Magnetic moments of Gd2Ir3Al9 (Cmcm)

The starting structure is Materials Project mp-569472.

Method
VASP relaxed the atoms and the lattice in PBE+U, with PBE PAW potentials (Al, Gd, Ir), a 520 eV cutoff, Gaussian smearing of 0.1 eV, U = 6 eV on Gd f and 4×4×3 k-points along the computed cell's own vectors. The spins are collinear and spin–orbit coupling is left out, so no moment has an orbital part. An atom's moment is the part within a sphere round it, so the atoms' moments needn't add up to the cell's. In a test, a search of spin orders like the one below ended with antiparallel spins for three in four known antiferromagnets, and with parallel ones for seven in eight ferromagnets.

Computing times, on virtual CPUs of a shared server
Method | k-points | Work | Runs | Total CPU time
PBE+U (VASP) | 4×4×3 | 1 cell of 28 atoms, relaxed | 6 | 8.8 h
A total includes any relaxation, mostly from another method's geometry, and further runs for band edges, spin states, other properties or references, whose cells and meshes can differ.

The PBE+U formation energy is against the pure elements, each relaxed by the same method, and has no fitted corrections. In a test on known compounds, such values lay typically 0.05 eV per atom from measured enthalpies, and over 0.18 in one case of ten. It doesn't show whether the crystal is stable against other compounds.

Structure
The crystal is orthorhombic (Cmcm). Its 28-atom cell in fractional coordinates:
a, b, c = 7.57, 7.57, 9.528 Å; α, β, γ = 90°, 90°, 60.49°
Al 0.3352 0.9985 0.5737
Al 0.6648 0.0015 0.0737
Al 0.9985 0.3352 0.4263
Al 0.5482 0.6604 0.75
Al 0.0015 0.6648 0.5737
Al 0.3336 0.6664 0.0498
Al 0.6664 0.3336 0.9502
Al 0.3336 0.6664 0.4502
Al 0.8705 0.1295 0.25
Al 0.6664 0.3336 0.5498
Al 0.3396 0.4518 0.75
Al 0.6604 0.5482 0.25
Al 0.0015 0.6648 0.9263
Al 0.9985 0.3352 0.0737
Al 0.6648 0.0015 0.4263
Al 0.1295 0.8705 0.75
Al 0.4518 0.3396 0.25
Al 0.3352 0.9985 0.9263
Gd 0.6713 0.0044 0.75
Gd 0.9956 0.3287 0.75
Gd 0.0044 0.6713 0.25
Gd 0.3287 0.9956 0.25
Ir 0.6716 0.6716 0
Ir 0.3284 0.3284 0.5
Ir 0 0 0
Ir 0.3284 0.3284 0
Ir 0 0 0.5
Ir 0.6716 0.6716 0.5

Spin moments in μB, in the same order of atoms:
PBE+U: 0.00 0.00 0.00 0.00 0.00 0.00 0.00 0.00 0.00 0.00 0.00 0.00 0.00 0.00 0.00 0.00 0.00 0.00 6.93 −6.93 −6.93 6.93 0.00 0.00 0.00 0.00 0.00 0.00

Results
Property | Method and value
Net spin moment of the 28-atom cell | PBE+U gives 0.00 μB
Formation energy | PBE+U gives −0.848 eV/atom
Volume | PBE+U gives 16.97 Å³ per atom

In PBE+U the state given has antiparallel spins that cancel, and no gap or one of under 0.1 eV. Its spins started with sizes of 7 μB on Gd. The crystal was first relaxed from a start with parallel spins, and two other patterns of signs were then tried at that geometry. The lower lay 3 meV per atom of Gd below the first state, so it was relaxed in its turn and is the one given. The first had parallel spins, with a net moment of 28.71 μB for this cell. So small a difference leaves the true order open. The relaxation kept the symmetry of the atoms and their starting spins. Any distortions of under 0.02 Å were then averaged out.